Relaxed structures: CdZn5Se4Te2

In CdZn5Se4Te2, one Zn atom in 15 (site 5 of 5) was replaced by Ga, Au or Hg. All runs used one cell of 36 atoms, in which the atoms and the lattice relaxed.

CdZn5Se4Te2 (Cm), relaxed in r2SCAN:
{"group": "Cm", "cell": {"a": 15.47, "b": 4.149, "c": 9.939, "beta": 105.74}, "sites": [["Cd", "2a", 0.4487, 0.5, 0.4001], ["Se", "2a", 0.1044, 0, 0.5872], ["Se", "2a", 0.1544, 0, 0.1748], ["Se", "2a", 0.261, 0.5, 0.9044], ["Se", "2a", 0.4875, 0, 0.8434], ["Te", "2a", 0.3103, 0.5, 0.5247], ["Te", "2a", 0.4338, 0, 0.213], ["Zn", "2a", 0.0655, 0.5, 0.0953], ["Zn", "2a", 0.113, 0.5, 0.7265], ["Zn", "2a", 0.2093, 0, 0.4367], ["Zn", "2a", 0.2715, 0, 0.0473], ["Zn", "2a", 0.3904, 0.5, 0.7966]]}

CdZn5Se4Te2 (Cm), relaxed in PBEsol:
{"group": "Cm", "cell": {"a": 15.356, "b": 4.119, "c": 9.867, "beta": 105.73}, "sites": [["Cd", "2a", 0.4486, 0.5, 0.4], ["Se", "2a", 0.1044, 0, 0.5866], ["Se", "2a", 0.1543, 0, 0.175], ["Se", "2a", 0.2609, 0.5, 0.9046], ["Se", "2a", 0.4874, 0, 0.8431], ["Te", "2a", 0.3105, 0.5, 0.5253], ["Te", "2a", 0.434, 0, 0.2132], ["Zn", "2a", 0.0657, 0.5, 0.0951], ["Zn", "2a", 0.1129, 0.5, 0.726], ["Zn", "2a", 0.2095, 0, 0.4363], ["Zn", "2a", 0.2715, 0, 0.0476], ["Zn", "2a", 0.3904, 0.5, 0.7972]]}

Ga substituting for Zn (site 5 of 5) in CdZn5Se4Te2 (Cm), 1 in 15, relaxed in r2SCAN:
36
Lattice="7.745 -6.2709 0.0106 7.745 6.2709 0.0106 -2.6832 0 9.5754" pbc="T T T"
Zn 4.063 0 0.416
Zn 11.824 -2.112 0.456
Zn 11.824 2.112 0.456
Zn 8.496 -4.239 0.924
Ga 8.576 0 0.936
Zn 8.496 4.239 0.924
Se 9.677 -2.193 1.713
Se 1.939 0 1.686
Se 9.677 2.193 1.713
Te 6.135 -4.186 2.044
Te 6.132 0 2.034
Te 6.135 4.186 2.044
Cd 5.904 -2.104 3.829
Cd 13.613 0 3.847
Cd 5.904 2.104 3.829
Zn 9.827 -2.114 4.233
Zn 2.073 0 4.201
Zn 9.827 2.114 4.233
Te 3.421 -2.076 5.033
Te 11.127 0 5.037
Te 3.421 2.076 5.033
Se 7.785 -2.093 5.645
Se 0.034 0 5.617
Se 7.785 2.093 5.645
Zn 7.532 -4.189 6.965
Zn 7.562 0 6.967
Zn 7.532 4.189 6.965
Zn 3.905 -2.117 7.638
Zn 11.64 0 7.649
Zn 3.905 2.117 7.638
Se 5.277 -4.193 8.088
Se 5.267 0 8.054
Se 5.277 4.193 8.088
Se 1.611 -2.088 8.65
Se 9.342 0 8.695
Se 1.611 2.088 8.65

Ga substituting for Zn (site 5 of 5) in CdZn5Se4Te2 (Cm), 1 in 15, relaxed in PBEsol:
36
Lattice="7.688 -6.2275 0.0149 7.688 6.2275 0.0149 -2.6581 0 9.5056" pbc="T T T"
Zn 4.032 0 0.414
Zn 11.733 -2.097 0.461
Zn 11.733 2.097 0.461
Zn 8.434 -4.21 0.921
Ga 8.516 0 0.932
Zn 8.434 4.21 0.921
Se 9.602 -2.176 1.711
Se 1.925 0 1.681
Se 9.602 2.176 1.711
Te 6.088 -4.158 2.033
Te 6.082 0 2.023
Te 6.088 4.158 2.033
Cd 5.866 -2.089 3.803
Cd 13.514 0 3.826
Cd 5.866 2.089 3.803
Zn 9.764 -2.099 4.206
Zn 2.066 0 4.17
Zn 9.764 2.099 4.206
Te 3.404 -2.061 5.002
Te 11.051 0 5.016
Te 3.404 2.061 5.002
Se 7.733 -2.079 5.605
Se 0.038 0 5.571
Se 7.733 2.079 5.605
Zn 7.479 -4.161 6.913
Zn 7.51 0 6.917
Zn 7.479 4.161 6.913
Zn 3.881 -2.103 7.592
Zn 11.558 0 7.609
Zn 3.881 2.103 7.592
Se 5.241 -4.165 8.032
Se 5.23 0 7.992
Se 5.241 4.165 8.032
Se 1.6 -2.074 8.589
Se 9.275 0 8.641
Se 1.6 2.074 8.589

Au substituting for Zn (site 5 of 5) in CdZn5Se4Te2 (Cm), 1 in 15, relaxed in r2SCAN:
36
Lattice="7.7953 -6.151 0.0319 7.7953 6.151 0.0319 -2.6745 0 9.6216" pbc="T T T"
Zn 4.04 0 0.446
Zn 11.91 -2.071 0.485
Zn 11.91 2.071 0.485
Zn 8.569 -4.09 0.944
Zn 8.569 4.09 0.944
Au 8.578 0 1.112
Se 1.905 0 1.702
Se 9.821 -2.151 1.771
Se 9.821 2.151 1.771
Te 6.096 0 2.041
Te 6.195 -4.067 2.056
Te 6.195 4.067 2.056
Cd 5.908 -2.024 3.928
Cd 13.709 0 3.904
Cd 5.908 2.024 3.928
Zn 9.906 -2.065 4.232
Zn 2.088 0 4.204
Zn 9.906 2.065 4.232
Te 3.433 -2.043 5.099
Te 11.241 0 5.111
Te 3.433 2.043 5.099
Se 0.039 0 5.618
Se 7.862 -2.045 5.654
Se 7.862 2.045 5.654
Zn 7.605 -4.096 7.021
Zn 7.584 0 7.04
Zn 7.605 4.096 7.021
Zn 3.98 -2.008 7.691
Zn 11.749 0 7.728
Zn 3.98 2.008 7.691
Se 5.344 0 8.1
Se 5.351 -4.093 8.155
Se 5.351 4.093 8.155
Se 1.646 -2.04 8.676
Se 9.442 0 8.738
Se 1.646 2.04 8.676

Au substituting for Zn (site 5 of 5) in CdZn5Se4Te2 (Cm), 1 in 15, relaxed in PBEsol:
36
Lattice="7.7186 -6.113 0.0278 7.7186 6.113 0.0278 -2.6531 0 9.5628" pbc="T T T"
Zn 11.782 -2.059 0.49
Zn 4.02 0 0.474
Zn 11.782 2.059 0.49
Zn 8.485 -4.068 0.941
Zn 8.485 4.068 0.941
Au 8.509 0 0.955
Se 1.888 0 1.701
Se 9.694 -2.116 1.752
Se 9.694 2.116 1.752
Te 6.075 0 2.036
Te 6.129 -4.048 2.051
Te 6.129 4.048 2.051
Cd 5.852 -2.009 3.897
Cd 13.57 0 3.881
Cd 5.852 2.009 3.897
Zn 9.806 -2.051 4.189
Zn 2.071 0 4.176
Zn 9.806 2.051 4.189
Te 3.398 -2.036 5.068
Te 11.124 0 5.083
Te 3.398 2.036 5.068
Se 7.788 -2.039 5.618
Se 0.041 0 5.588
Se 7.788 2.039 5.618
Zn 7.528 -4.074 6.979
Zn 7.527 0 6.978
Zn 7.528 4.074 6.979
Zn 3.926 -2.013 7.645
Zn 3.926 2.013 7.645
Zn 11.625 0 7.685
Se 5.281 0 7.999
Se 5.293 -4.071 8.106
Se 5.293 4.071 8.106
Se 1.625 -2.026 8.639
Se 1.625 2.026 8.639
Se 9.34 0 8.69

Hg substituting for Zn (site 5 of 5) in CdZn5Se4Te2 (Cm), 1 in 15, relaxed in r2SCAN:
36
Lattice="7.771 -6.2536 0.0087 7.771 6.2536 0.0087 -2.6947 0 9.603" pbc="T T T"
Zn 4.055 0 0.439
Zn 11.896 -2.104 0.458
Zn 11.896 2.104 0.458
Zn 8.537 -4.198 0.917
Zn 8.537 4.198 0.917
Hg 8.519 0 0.955
Se 9.787 -2.225 1.74
Se 1.915 0 1.683
Se 9.787 2.225 1.74
Te 6.184 -4.165 2.047
Te 6.184 4.165 2.047
Te 6.019 0 2.138
Cd 13.664 0 3.84
Cd 5.891 -2.128 3.88
Cd 5.891 2.128 3.88
Zn 9.86 -2.1 4.235
Zn 2.076 0 4.201
Zn 9.86 2.1 4.235
Te 11.179 0 5.046
Te 3.4 -2.081 5.053
Te 3.4 2.081 5.053
Se 7.816 -2.091 5.649
Se 0.029 0 5.629
Se 7.816 2.091 5.649
Zn 7.569 -4.174 6.985
Zn 7.583 0 6.969
Zn 7.569 4.174 6.985
Zn 3.913 -2.093 7.638
Zn 3.913 2.093 7.638
Zn 11.686 0 7.658
Se 5.271 0 7.952
Se 5.301 -4.17 8.106
Se 5.301 4.17 8.106
Se 1.621 -2.075 8.676
Se 9.382 0 8.702
Se 1.621 2.075 8.676

Hg substituting for Zn (site 5 of 5) in CdZn5Se4Te2 (Cm), 1 in 15, relaxed in PBEsol:
36
Lattice="7.713 -6.2091 0.009 7.713 6.2091 0.009 -2.6741 0 9.5327" pbc="T T T"
Zn 4.026 0 0.442
Zn 11.807 -2.088 0.458
Zn 11.807 2.088 0.458
Zn 8.474 -4.166 0.909
Hg 8.455 0 0.937
Zn 8.474 4.166 0.909
Se 9.709 -2.202 1.726
Se 1.899 0 1.673
Se 9.709 2.202 1.726
Te 6.138 -4.135 2.036
Te 6.138 4.135 2.036
Te 5.978 0 2.127
Cd 13.563 0 3.814
Cd 5.846 -2.112 3.854
Cd 5.846 2.112 3.854
Zn 9.789 -2.083 4.198
Zn 2.064 0 4.165
Zn 9.789 2.083 4.198
Te 3.375 -2.067 5.019
Te 11.099 0 5.013
Te 3.375 2.067 5.019
Se 7.76 -2.077 5.605
Se 0.032 0 5.585
Se 7.76 2.077 5.605
Zn 7.512 -4.145 6.931
Zn 7.529 0 6.915
Zn 7.512 4.145 6.931
Zn 3.883 -2.081 7.588
Zn 11.599 0 7.607
Zn 3.883 2.081 7.588
Se 5.23 0 7.888
Se 5.26 -4.141 8.045
Se 5.26 4.141 8.045
Se 1.608 -2.06 8.617
Se 9.313 0 8.641
Se 1.608 2.06 8.617
